Orthorhombic LuLaTe6 from first principles

The starting structure is that of LaTe3 (Cmcm), with half of the La replaced by Lu in one ordered arrangement.

How was it computed?
Structure relaxed by PBE+D3(BJ) in the program VASP.

Computing times, on virtual CPUs of a shared server
Method | k-points | One run
PBE+D3(BJ) (VASP) | 8×8×8 | 2.7 min on 4 CPUs
One run is the wall time to compute the 8-atom cell from scratch, at fixed geometry with those k-points, plus any analysis of its bands, orbitals and charges, which differs between methods.

The density of states is a broadened average over interpolated bands, and can be 20% or more from the value at the Fermi level itself.

What does the calculation predict?
Method | Formation energy (eV/atom) | Volume per atom (Å³) | Density of states at E_F (states/eV per atom)
PBE+D3(BJ) | −0.977 | 29.69 | 0.25

It has no band gap in PBE+D3(BJ), and the states at the Fermi level are mainly Te p.

Where are the atoms?
Orthorhombic, Amm2 (No. 38), with a = 4.307 Å, b = 4.324 Å, c = 25.508 Å
Te 2b (1/2, 0, 0.9277), 2a (0, 0, 0.0677), 2b (1/2, 0, 0.5679), 2a (0, 0, 0.4274), 2b (1/2, 0, 0.2985), 2a (0, 0, 0.7096)
La 2b (1/2, 0, 0.1693)
Lu 2a (0, 0, 0.8319)